Relaxed structures: Hf5C2N3

Films of Hf5C2N3 with (100) faces were cut to different thicknesses. Each has the bulk's composition, and bare surfaces. Indices refer to the conventional cell of the ordered crystal (C2/m). On the cubic axes of the simpler crystal in which C and N aren't told apart, (100) is of the type {322}. The in-plane lattice was held at the bulk's, and all atoms relaxed.

The (100) surface of Hf5C2N3 (R-3m), 5.6 Å film, relaxed in PBE (VASP):
20
Lattice="13.332 0 0 0 3.245 0 0 0 18.016" pbc="T T F"
N 1.349 0 6.695
Hf 8.399 1.623 6.793
C 4.4 1.623 7.035
Hf 11.047 0 7.498
N 7.266 0 7.582
Hf 0.541 1.623 7.561
Hf 3.223 0 7.66
Hf 5.89 1.623 8.45
C 9.853 1.623 8.352
N 12.579 0 8.847
N 1.95 1.623 9.169
Hf 8.639 0 9.566
C 4.676 0 9.664
N 7.263 1.623 10.434
Hf 11.306 1.623 10.356
Hf 0.656 0 10.455
Hf 3.482 1.623 10.518
C 10.129 0 10.981
Hf 6.13 0 11.223
N 13.18 1.623 11.321

The (100) surface of Hf5C2N3 (R-3m), 8.3 Å film, relaxed in PBE (VASP):
30
Lattice="13.332 0 0 0 3.245 0 0 0 20.7992" pbc="T T F"
Hf 8.394 1.623 6.712
N 1.375 0 6.758
C 4.406 1.623 7.084
Hf 11.058 0 7.295
N 7.312 0 7.614
Hf 0.537 1.623 7.577
Hf 3.263 0 7.76
C 9.887 1.623 8.285
Hf 5.891 1.623 8.519
N 12.51 0 8.871
N 1.868 1.623 9.28
Hf 8.679 0 9.441
C 4.721 0 9.69
Hf 11.377 1.623 10.072
Hf 0.798 0 10.4
N 7.464 1.623 10.4
Hf 3.551 1.623 10.727
C 10.208 0 11.109
Hf 6.249 0 11.358
N 13.061 1.623 11.519
N 2.419 0 11.928
Hf 9.038 1.623 12.281
C 5.042 1.623 12.514
Hf 11.666 0 13.04
N 7.616 0 13.186
Hf 1.059 1.623 13.222
Hf 3.87 0 13.505
C 10.522 1.623 13.715
N 0.221 0 14.041
Hf 6.534 1.623 14.088

The (100) surface of Hf5C2N3 (R-3m), 11.1 Å film, relaxed in PBE (VASP):
40
Lattice="13.332 0 0 0 3.245 0 0 0 23.5825" pbc="T T F"
Hf 8.338 1.623 6.706
N 1.381 0 6.778
C 4.385 1.623 7.137
Hf 11.024 0 7.192
N 7.262 0 7.616
Hf 0.51 1.623 7.561
Hf 3.251 0 7.798
C 9.867 1.623 8.235
Hf 5.872 1.623 8.564
N 12.525 0 8.852
N 1.841 1.623 9.337
Hf 8.699 0 9.372
C 4.715 0 9.757
Hf 11.377 1.623 9.912
Hf 0.76 0 10.378
N 7.501 1.623 10.44
Hf 3.564 1.623 10.8
C 10.237 0 11.072
Hf 6.259 0 11.411
N 13.005 1.623 11.579
N 2.322 0 12.003
Hf 9.068 1.623 12.171
C 5.09 1.623 12.511
Hf 11.764 0 12.782
N 7.826 0 13.143
Hf 1.235 1.623 13.205
Hf 3.95 0 13.671
C 10.612 1.623 13.825
N 0.154 0 14.245
Hf 6.628 1.623 14.21
N 2.802 1.623 14.73
Hf 9.455 0 15.019
C 5.46 0 15.348
Hf 12.076 1.623 15.784
Hf 1.486 0 16.021
N 8.065 1.623 15.967
C 10.943 0 16.446
Hf 4.304 1.623 16.391
N 0.614 1.623 16.805
Hf 6.989 0 16.877
